Relaxed structures: BiFeO3

Biaxial strain was applied to BiFeO3 in the (10-10) plane. Positive strain is tensile. The atoms and the rest of the lattice relaxed, so that the only stress is the imposed one.

BiFeO3 (R3c), spin-polarized, not the ground state, relaxed in PBE (VASP):
{"group": "R3c", "cell": {"a": 5.57, "c": 13.874}, "sites": [["Bi", "6a", 0, 0, 0.004], ["Fe", "6a", 0, 0, 0.284], ["O", "18b", 0.013, 0.4383, 0.045]]}

BiFeO3 (R3c), -1% biaxial strain in the (10-10) plane, spin-polarized, not the ground state, relaxed in PBE (VASP):
{"group": "Cc", "cell": {"a": 9.729, "b": 5.514, "c": 5.595, "beta": 125.08}, "sites": [["Bi", "4a", 0.2557, 0.2505, 0.5169], ["Fe", "4a", 0.0336, 0.2495, 0.8518], ["O", "4a", 0.0149, 0.4554, 0.136], ["O", "4a", 0.0808, 0.0265, 0.63], ["O", "4a", 0.2881, 0.3182, 0.1344]]}

BiFeO3 (R3c), -2% biaxial strain in the (10-10) plane, spin-polarized, not the ground state, relaxed in PBE (VASP):
{"group": "Cc", "cell": {"a": 9.678, "b": 5.459, "c": 5.55, "beta": 124.2}, "sites": [["Bi", "4a", 0.2426, 0.2491, 0.5072], ["Fe", "4a", 0.4667, 0.2508, 0.2852], ["O", "4a", 0.2124, 0.1827, 0.0585], ["O", "4a", 0.4213, 0.4713, 0.9679], ["O", "4a", 0.4839, 0.0454, 0.6043]]}

BiFeO3 (R3c), -3% biaxial strain in the (10-10) plane, spin-polarized, not the ground state, relaxed in PBE (VASP) (doubtful):
{"group": "Cc", "cell": {"a": 9.619, "b": 5.403, "c": 5.514, "beta": 123.26}, "sites": [["Bi", "4a", 0.2406, 0.2493, 0.5087], ["Fe", "4a", 0.4671, 0.251, 0.2854], ["O", "4a", 0.2129, 0.1832, 0.0589], ["O", "4a", 0.4231, 0.468, 0.9664], ["O", "4a", 0.4833, 0.0471, 0.6036]]}

BiFeO3 (R3c), -3% biaxial strain in the (10-10) plane, other dimensions held, spin-polarized, not the ground state, relaxed in PBE (VASP):
{"group": "Cc", "cell": {"a": 9.53, "b": 5.403, "c": 5.519, "beta": 124.64}, "sites": [["Bi", "4a", 0.2609, 0.2507, 0.4907], ["Fe", "4a", 0.0338, 0.2503, 0.7147], ["O", "4a", 0.0151, 0.0429, 0.399], ["O", "4a", 0.0764, 0.4721, 0.029], ["O", "4a", 0.2868, 0.1869, 0.9436]]}
